Relaxed structures: Ag3AuO6

In Ag3AuO6, every O atom was replaced by S or Se. Each began in the structure of Ag3AuO6, and the atoms and the lattice relaxed within its symmetry.

Ag3AuO6 (P1), relaxed in PBEsol (VASP):
10
Lattice="-0.0368 0.0105 3.745 -5.2097 0.026 -1.8214 0.0566 -6.4203 -1.8902" pbc="T T T"
Ag -3.768 -5.799 -2.813
O -5.004 -4.259 -2.323
Ag -3.98 -2.578 -1.834
O -2.372 -5.331 -1.376
O -2.624 -3.174 0.662
Ag -1.39 -0.586 0.967
O -0.173 -2.16 1.432
Au -1.235 -3.775 1.89
O -2.788 -1.009 2.392
O -0.043 -0.05 3.432

Ag3AuO6 (P1), relaxed in vdW-DF2 (SIESTA):
10
Lattice="-0.042 0.017 3.8327 -5.4932 0.0272 -1.8597 0.0648 -6.7495 -1.9447" pbc="T T T"
Ag -3.963 -6.071 -2.912
O -5.285 -4.478 -2.346
Ag -4.199 -2.689 -1.895
O -2.5 -5.597 -1.382
O -2.763 -3.343 0.644
Ag -1.466 -0.628 0.976
O -0.182 -2.274 1.496
Au -1.306 -3.971 1.928
O -2.936 -1.052 2.483
O -0.042 -0.061 3.467

Ag3AuS6 (P1), relaxed in PBEsol (VASP):
10
Lattice="-0.0149 0.0069 5.1077 -5.5816 0.0378 -2.5188 0.0574 -6.9827 -2.5677" pbc="T T T"
Ag -4.037 -6.264 -3.886
Ag -4.272 -2.771 -2.559
S -2.811 -5.781 -1.851
S -0.064 -4.671 -0.604
S -5.487 -2.278 -0.505
S -2.77 -3.485 0.845
Ag -1.469 -0.649 1.279
S -5.592 -0.086 2.096
Au -1.321 -4.09 2.584
S -2.693 -1.103 3.286
